Relaxed structures: ZnInAlS4

In ZnInAlS4, one In atom in 5 was replaced by Ge or Hg. All runs used one cell of 35 atoms, in which the atoms and the lattice relaxed.

ZnInAlS4 (I-4), relaxed in LDA (VASP):
{"group": "I-4", "cell": {"a": 5.214, "c": 10.824}, "sites": [["Al", "2b", 0, 0, 0.5], ["In", "2c", 0, 0.5, 0.25], ["S", "8g", 0.2194, 0.7292, 0.6237], ["Zn", "2a", 0, 0, 0]]}

Ge substituting for In in ZnInAlS4 (I-4), 1 in 5, spin-polarized, relaxed in LDA (VASP):
{"group": "I-4", "cell": {"a": 11.643, "c": 10.784}, "sites": [["Al", "2d", 0, 0.5, 0.75], ["Al", "8g", 0.1, 0.1995, 0.248], ["Ge", "2a", 0, 0, 0], ["In", "8g", 0.0985, 0.701, 0.5001], ["S", "8g", 0.0356, 0.3424, 0.1251], ["S", "8g", 0.0416, 0.8654, 0.3723], ["S", "8g", 0.0574, 0.8375, 0.8781], ["S", "8g", 0.066, 0.3575, 0.6273], ["S", "8g", 0.2362, 0.7406, 0.1259], ["Zn", "2c", 0, 0.5, 0.25], ["Zn", "8g", 0.0999, 0.1993, 0.7527]]}

Hg substituting for In in ZnInAlS4 (I-4), 1 in 5, spin-polarized, relaxed in LDA (VASP):
{"group": "I-4", "cell": {"a": 11.593, "c": 10.906}, "sites": [["Al", "2d", 0, 0.5, 0.75], ["Al", "8g", 0.1013, 0.1991, 0.2513], ["Hg", "2a", 0, 0, 0], ["In", "8g", 0.0999, 0.6984, 0.5], ["S", "8g", 0.0348, 0.3411, 0.1276], ["S", "8g", 0.042, 0.8641, 0.3749], ["S", "8g", 0.0582, 0.8324, 0.8696], ["S", "8g", 0.0672, 0.3598, 0.625], ["S", "8g", 0.2344, 0.7433, 0.125], ["Zn", "2c", 0, 0.5, 0.25], ["Zn", "8g", 0.0996, 0.2001, 0.7489]]}
